Relaxed structures: Zr3S

In Zr3S, one S atom in 6 was replaced by P, Cl or Br. All runs used one cell of 24 atoms, in which the atoms and the lattice relaxed.

Zr3S (Cmcm), relaxed in PBEsol:
{"group": "Cmcm", "cell": {"a": 3.598, "b": 10.006, "c": 8.365}, "sites": [["S", "4c", 0, 0.2319, 0.75], ["Zr", "4c", 0, 0.0554, 0.25], ["Zr", "8f", 0, 0.3597, 0.0476]]}

P substituting for S in Zr3S (Cmcm), 1 in 6, relaxed in r2SCAN:
{"group": "Amm2", "cell": {"a": 8.44, "b": 10.939, "c": 10.216}, "sites": [["P", "2b", 0.5, 0, 0.5643], ["S", "2a", 0, 0, 0.1039], ["S", "4d", 0, 0.1663, 0.6042], ["S", "4e", 0.5, 0.1664, 0.0626], ["Zr", "2a", 0, 0, 0.3904], ["Zr", "2b", 0.5, 0, 0.2782], ["Zr", "4c", 0.2053, 0, 0.6938], ["Zr", "4c", 0.2949, 0, 0.9734], ["Zr", "4d", 0, 0.1669, 0.8913], ["Zr", "4e", 0.5, 0.1656, 0.7741], ["Zr", "8f", 0.2042, 0.1664, 0.1937], ["Zr", "8f", 0.295, 0.1674, 0.4724]]}

P substituting for S in Zr3S (Cmcm), 1 in 6, relaxed in PBEsol:
{"group": "Amm2", "cell": {"a": 8.362, "b": 10.815, "c": 10.034}, "sites": [["P", "2b", 0.5, 0, 0.5657], ["S", "2a", 0, 0, 0.1025], ["S", "4d", 0, 0.1664, 0.6029], ["S", "4e", 0.5, 0.1667, 0.0641], ["Zr", "2a", 0, 0, 0.3894], ["Zr", "2b", 0.5, 0, 0.2783], ["Zr", "4c", 0.2035, 0, 0.6934], ["Zr", "4c", 0.2967, 0, 0.9736], ["Zr", "4d", 0, 0.1668, 0.8905], ["Zr", "4e", 0.5, 0.166, 0.7759], ["Zr", "8f", 0.2028, 0.1664, 0.1933], ["Zr", "8f", 0.296, 0.1676, 0.4726]]}

Cl substituting for S in Zr3S (Cmcm), 1 in 6, relaxed in r2SCAN:
{"group": "Amm2", "cell": {"a": 8.515, "b": 10.894, "c": 10.161}, "sites": [["Cl", "2b", 0.5, 0, 0.5599], ["S", "2a", 0, 0, 0.1036], ["S", "4d", 0, 0.1682, 0.6027], ["S", "4e", 0.5, 0.1681, 0.0636], ["Zr", "2a", 0, 0, 0.392], ["Zr", "2b", 0.5, 0, 0.2683], ["Zr", "4c", 0.1988, 0, 0.6948], ["Zr", "4c", 0.2983, 0, 0.9732], ["Zr", "4d", 0, 0.1664, 0.8897], ["Zr", "4e", 0.5, 0.1701, 0.7808], ["Zr", "8f", 0.2037, 0.1668, 0.1937], ["Zr", "8f", 0.2939, 0.1676, 0.4729]]}

Cl substituting for S in Zr3S (Cmcm), 1 in 6, relaxed in PBEsol:
{"group": "Amm2", "cell": {"a": 8.378, "b": 10.791, "c": 10.028}, "sites": [["Cl", "2b", 0.5, 0, 0.5652], ["S", "2a", 0, 0, 0.101], ["S", "4d", 0, 0.168, 0.5995], ["S", "4e", 0.5, 0.1681, 0.0663], ["Zr", "2a", 0, 0, 0.3896], ["Zr", "2b", 0.5, 0, 0.2698], ["Zr", "4c", 0.1975, 0, 0.6938], ["Zr", "4c", 0.3, 0, 0.974], ["Zr", "4d", 0, 0.1666, 0.8877], ["Zr", "4e", 0.5, 0.17, 0.7825], ["Zr", "8f", 0.202, 0.1668, 0.1928], ["Zr", "8f", 0.2965, 0.167, 0.474]]}

Br substituting for S in Zr3S (Cmcm), 1 in 6, relaxed in r2SCAN:
{"group": "Amm2", "cell": {"a": 8.549, "b": 10.93, "c": 10.181}, "sites": [["Br", "2b", 0.5, 0, 0.5654], ["S", "2a", 0, 0, 0.1036], ["S", "4d", 0, 0.1689, 0.6028], ["S", "4e", 0.5, 0.168, 0.063], ["Zr", "2a", 0, 0, 0.3921], ["Zr", "2b", 0.5, 0, 0.2673], ["Zr", "4c", 0.1965, 0, 0.6939], ["Zr", "4c", 0.2992, 0, 0.9738], ["Zr", "4d", 0, 0.1654, 0.8892], ["Zr", "4e", 0.5, 0.1704, 0.7825], ["Zr", "8f", 0.2035, 0.1665, 0.1936], ["Zr", "8f", 0.2906, 0.1704, 0.4716]]}

Br substituting for S in Zr3S (Cmcm), 1 in 6, relaxed in PBEsol:
{"group": "Amm2", "cell": {"a": 8.416, "b": 10.831, "c": 10.043}, "sites": [["Br", "2b", 0.5, 0, 0.5691], ["S", "2a", 0, 0, 0.1011], ["S", "4d", 0, 0.1691, 0.5998], ["S", "4e", 0.5, 0.1681, 0.0655], ["Zr", "2a", 0, 0, 0.3901], ["Zr", "2b", 0.5, 0, 0.2686], ["Zr", "4c", 0.1947, 0, 0.6932], ["Zr", "4c", 0.3007, 0, 0.9744], ["Zr", "4d", 0, 0.1658, 0.8874], ["Zr", "4e", 0.5, 0.1709, 0.7843], ["Zr", "8f", 0.2018, 0.1664, 0.1928], ["Zr", "8f", 0.2926, 0.1701, 0.4726]]}
